Orthorhombic Cu2SbSn from first principles

This crystal was modelled from Cu2InSn (C2/m; itself made from In by substitution) by replacing In by Sb.

How was it computed?
r2SCAN: meta-GGA DFT (VASP), gave the structure
PBEsol: plane-wave DFT (GPAW), relaxed for itself
PET-OMat-S: machine-learned potential, relaxed for itself

Computing times, on virtual CPUs of a shared Intel Xeon server
Method | k-points | One run
r2SCAN (VASP) | 8×8×13 | not given
r2SCAN (GPAW) | 8×8×13 | 2.3 min on 8 CPUs
PBEsol (GPAW) | 8×8×13 | 2.9 min on 2 CPUs
LAK (VASP) | 8×8×13 | not given
PET-OMat-S | n/a | under 1 s on 1 CPU
One run is the wall time to compute the 4-atom cell from scratch, at fixed geometry with those k-points, plus any analysis of its bands, orbitals and charges, which differs between methods.

A machine-learned potential finds that this structure, once disturbed, distorts and gains at least 181 meV per atom. The Fermi velocity is from interpolated bands, which at times puts it 10 to 20% too low. The density of states is a broadened average over interpolated bands, and can be 20% or more from the value at the Fermi level itself.

Where are the atoms?
The crystal is orthorhombic, Cmmm (No. 65), with a = 6.344 Å, b = 7.587 Å, c = 3.128 Å. Its sites are Cu 4e (1/4, 1/4, 0); Sb 2c (0, 1/2, 1/2); Sn 2d (0, 0, 1/2).

What does the calculation predict?
Property | Method and value
Formation energy (eV/atom) | r2SCAN gives 0.344, PBEsol gives 0.226, PET-OMat-S gives 0.244
Volume per atom (Å³) | r2SCAN gives 18.82, PBEsol gives 18.32, PET-OMat-S gives 19.20
Density of states at E_F (states/eV per atom) | r2SCAN gives 0.38, PBEsol gives 0.39
Highest phonon at Γ (cm⁻¹) | PET-OMat-S gives 140
Mean Fermi velocity (10⁵ m/s) | r2SCAN gives 10.7, PBEsol gives 10.3

It has no band gap in r2SCAN.

What is known of its stability?
At 0 K, local-orbital PBEsol in the program SIESTA finds it unstable, with imaginary vibration at the zone centre (down to 62i cm⁻¹). In r2SCAN it is unstable against its elements.